Relaxed structures: Pd3Ni3Ge2Si

Films of Pd3Ni3Ge2Si with (10-10) faces were cut to different thicknesses. Each has the bulk's composition, and bare surfaces. Indices refer to the conventional cell of the ordered crystal (P-62m). The in-plane lattice was held at the bulk's, and all atoms relaxed.

Pd3Ni3Ge2Si (P-62m), relaxed in PBEsol:
{"group": "P-62m", "cell": {"a": 6.194, "c": 3.484}, "sites": [["Ge", "2c", "1/3", "2/3", 0], ["Ni", "3f", 0, 0.2471, 0], ["Pd", "3g", 0, 0.6056, 0.5], ["Si", "1b", 0, 0, 0.5]]}

The (10-10) surface of Pd3Ni3Ge2Si (P-62m), 5.4 Å film, relaxed in r2SCAN:
9
Lattice="6.2113 0 0 0 3.5149 0 0 0 17.2315" pbc="T T F"
Pd 1.742 1.757 6.682
Ge 6.198 0 6.788
Ni 3.925 0 7.35
Ni 1.661 0 8.616
Si 3.172 1.757 8.616
Pd 5.599 1.757 8.616
Ni 3.925 0 9.881
Ge 6.198 0 10.444
Pd 1.742 1.757 10.55

The (10-10) surface of Pd3Ni3Ge2Si (P-62m), 5.4 Å film, relaxed in PBEsol:
9
Lattice="6.1939 0 0 0 3.4841 0 0 0 17.2315" pbc="T T F"
Pd 1.747 1.742 6.684
Ge 6.178 0 6.782
Ni 3.907 0 7.339
Ni 1.642 0 8.616
Si 3.168 1.742 8.616
Pd 5.592 1.742 8.616
Ni 3.907 0 9.892
Ge 6.178 0 10.45
Pd 1.747 1.742 10.547

The (10-10) surface of Pd3Ni3Ge2Si (P-62m), 10.7 Å film, relaxed in r2SCAN:
18
Lattice="6.2113 0 0 0 3.5149 0 0 0 22.5963" pbc="T T F"
Pd 1.71 1.757 6.687
Ge 6.148 0 6.753
Ni 3.872 0 7.351
Ni 1.609 0 8.643
Si 3.138 1.757 8.609
Pd 5.577 1.757 8.583
Ni 3.914 0 9.95
Ge 0.039 0 10.389
Pd 1.944 1.757 10.747
Pd 5.049 1.757 11.849
Ge 3.144 0 12.207
Ni 0.809 0 12.646
Ni 4.715 0 13.954
Si 0.032 1.757 13.987
Pd 2.471 1.757 14.013
Ni 0.766 0 15.246
Ge 3.043 0 15.843
Pd 4.816 1.757 15.91

The (10-10) surface of Pd3Ni3Ge2Si (P-62m), 10.7 Å film, relaxed in PBEsol:
18
Lattice="6.1939 0 0 0 3.4841 0 0 0 22.5963" pbc="T T F"
Pd 1.714 1.742 6.697
Ge 6.131 0 6.753
Ni 3.855 0 7.346
Si 3.133 1.742 8.619
Pd 5.568 1.742 8.585
Ni 1.598 0 8.651
Ni 3.906 0 9.957
Ge 0.036 0 10.39
Pd 1.932 1.742 10.751
Pd 5.029 1.742 11.846
Ge 3.133 0 12.206
Ni 0.809 0 12.639
Ni 4.695 0 13.946
Si 0.036 1.742 13.977
Pd 2.471 1.742 14.011
Ni 0.758 0 15.251
Ge 3.034 0 15.843
Pd 4.811 1.742 15.899

The (10-10) surface of Pd3Ni3Ge2Si (P-62m), 16.1 Å film, relaxed in r2SCAN:
27
Lattice="6.2113 0 0 0 3.5149 0 0 0 27.9612" pbc="T T F"
Pd 1.686 1.757 6.684
Ge 6.127 0 6.755
Ni 3.852 0 7.344
Ni 1.59 0 8.636
Si 3.118 1.757 8.606
Pd 5.556 1.757 8.586
Ni 3.898 0 9.941
Ge 0.024 0 10.395
Pd 1.923 1.757 10.737
Pd 5.031 1.757 11.858
Ge 3.143 0 12.196
Ni 0.801 0 12.655
Ni 4.724 0 13.981
Si 0.039 1.757 13.981
Pd 2.486 1.757 13.981
Ni 0.801 0 15.307
Ge 3.143 0 15.766
Pd 5.031 1.757 16.103
Pd 1.923 1.757 17.224
Ge 0.024 0 17.566
Ni 3.898 0 18.02
Ni 1.59 0 19.325
Si 3.118 1.757 19.356
Pd 5.556 1.757 19.375
Ni 3.852 0 20.617
Ge 6.127 0 21.206
Pd 1.686 1.757 21.277

The (10-10) surface of Pd3Ni3Ge2Si (P-62m), 16.1 Å film, relaxed in PBEsol:
27
Lattice="6.1939 0 0 0 3.4841 0 0 0 27.9612" pbc="T T F"
Pd 1.693 1.742 6.701
Ge 6.113 0 6.759
Ni 3.837 0 7.345
Si 3.115 1.742 8.622
Pd 5.549 1.742 8.592
Ni 1.58 0 8.652
Ni 3.892 0 9.954
Ge 0.023 0 10.401
Pd 1.914 1.742 10.748
Pd 5.01 1.742 11.861
Ge 3.131 0 12.199
Ni 0.798 0 12.653
Ni 4.702 0 13.981
Si 0.035 1.742 13.981
Pd 2.479 1.742 13.981
Ni 0.798 0 15.308
Ge 3.131 0 15.762
Pd 5.01 1.742 16.1
Pd 1.914 1.742 17.213
Ge 0.023 0 17.56
Ni 3.892 0 18.007
Ni 1.58 0 19.309
Si 3.115 1.742 19.339
Pd 5.549 1.742 19.369
Ni 3.837 0 20.616
Ge 6.113 0 21.202
Pd 1.693 1.742 21.26

The (10-10) surface of Pd3Ni3Ge2Si (P-62m), 21.5 Å film, relaxed in r2SCAN:
36
Lattice="6.2113 0 0 0 3.5149 0 0 0 33.326" pbc="T T F"
Pd 1.675 1.757 6.679
Ge 6.116 0 6.751
Ni 3.84 0 7.341
Ni 1.578 0 8.631
Si 3.106 1.757 8.601
Pd 5.544 1.757 8.581
Ni 3.887 0 9.938
Ge 0.013 0 10.391
Pd 1.911 1.757 10.732
Pd 5.02 1.757 11.854
Ge 3.132 0 12.197
Ni 0.791 0 12.648
Ni 4.715 0 13.975
Si 0.031 1.757 13.977
Pd 2.476 1.757 13.983
Ni 0.798 0 15.296
Ge 3.14 0 15.772
Pd 5.024 1.757 16.094
Pd 1.918 1.757 17.232
Ge 0.034 0 17.554
Ni 3.903 0 18.03
Si 3.137 1.757 19.349
Pd 5.581 1.757 19.343
Ni 1.609 0 19.351
Ni 3.897 0 20.678
Ge 0.027 0 21.129
Pd 1.914 1.757 21.472
Pd 5.017 1.757 22.594
Ge 3.119 0 22.935
Ni 0.781 0 23.388
Ni 4.684 0 24.695
Si 0 1.757 24.725
Pd 2.438 1.757 24.745
Ni 0.735 0 25.985
Ge 3.01 0 26.575
Pd 4.781 1.757 26.647

The (10-10) surface of Pd3Ni3Ge2Si (P-62m), 21.5 Å film, relaxed in PBEsol:
36
Lattice="6.1939 0 0 0 3.4841 0 0 0 33.326" pbc="T T F"
Pd 1.683 1.742 6.703
Ge 6.103 0 6.764
Ni 3.827 0 7.349
Si 3.104 1.742 8.625
Pd 5.538 1.742 8.595
Ni 1.57 0 8.654
Ni 3.881 0 9.958
Ge 0.013 0 10.405
Pd 1.903 1.742 10.751
Pd 5 1.742 11.863
Ge 3.121 0 12.208
Ni 0.788 0 12.654
Ni 4.693 0 13.983
Si 0.028 1.742 13.984
Pd 2.47 1.742 13.989
Ni 0.795 0 15.304
Ge 3.128 0 15.774
Pd 5.004 1.742 16.1
Pd 1.907 1.742 17.226
Ge 0.031 0 17.552
Ni 3.892 0 18.022
Ni 1.596 0 19.343
Si 3.125 1.742 19.342
Pd 5.567 1.742 19.337
Ni 3.885 0 20.672
Ge 0.024 0 21.118
Pd 1.903 1.742 21.463
Pd 5 1.742 22.575
Ge 3.11 0 22.921
Ni 0.784 0 23.368
Ni 4.666 0 24.672
Si 0.007 1.742 24.701
Pd 2.441 1.742 24.731
Ni 0.73 0 25.977
Ge 3.006 0 26.562
Pd 4.78 1.742 26.623
